Relaxed structures: Pd4Cd3Ag2

In Pd4Cd3Ag2, every Cd atom was replaced by Cu, Zn or Au. Each began in the structure of Pd4Cd3Ag2, and the atoms and the lattice relaxed within its symmetry.

Pd4Cu3Ag2 (Immm), relaxed in PBEsol (VASP):
{"group": "Immm", "cell": {"a": 3.683, "b": 8.275, "c": 8.284}, "sites": [["Ag", "4g", 0, 0.3376, 0], ["Cu", "2a", 0, 0, 0], ["Cu", "4i", 0, 0, 0.3243], ["Pd", "8l", 0, 0.3384, 0.3334]]}

Pd4Zn3Ag2 (Immm), relaxed in PBEsol (VASP):
{"group": "Immm", "cell": {"a": 2.902, "b": 8.606, "c": 10.46}, "sites": [["Ag", "4i", 0, 0, 0.3346], ["Pd", "8l", 0, 0.3303, 0.3471], ["Zn", "2a", 0, 0, 0], ["Zn", "4g", 0, 0.3299, 0]]}

Pd4Ag2Au3 (Immm), relaxed in PBEsol (VASP):
{"group": "Immm", "cell": {"a": 3.953, "b": 8.438, "c": 8.49}, "sites": [["Ag", "4g", 0, 0.3311, 0], ["Au", "2a", 0, 0, 0], ["Au", "4i", 0, 0, 0.3309], ["Pd", "8l", 0, 0.3337, 0.3328]]}

Pd4Zn3Ag2 (Immm), held on the lattice of Pd4Cd3Ag2, relaxed in r2SCAN (VASP):
{"group": "Immm", "cell": {"a": 3.953, "b": 8.669, "c": 8.886}, "sites": [["Ag", "4g", 0, 0.3373, 0], ["Pd", "8l", 0, 0.3384, 0.3341], ["Zn", "2a", 0, 0, 0], ["Zn", "4i", 0, 0, 0.303]]}

Pd4Zn3Ag2 (Immm), held on the lattice of Pd4Cd3Ag2, relaxed in PBEsol (VASP):
{"group": "Immm", "cell": {"a": 3.936, "b": 8.573, "c": 8.741}, "sites": [["Ag", "4g", 0, 0.3365, 0], ["Pd", "8l", 0, 0.3379, 0.3339], ["Zn", "2a", 0, 0, 0], ["Zn", "4i", 0, 0, 0.3096]]}
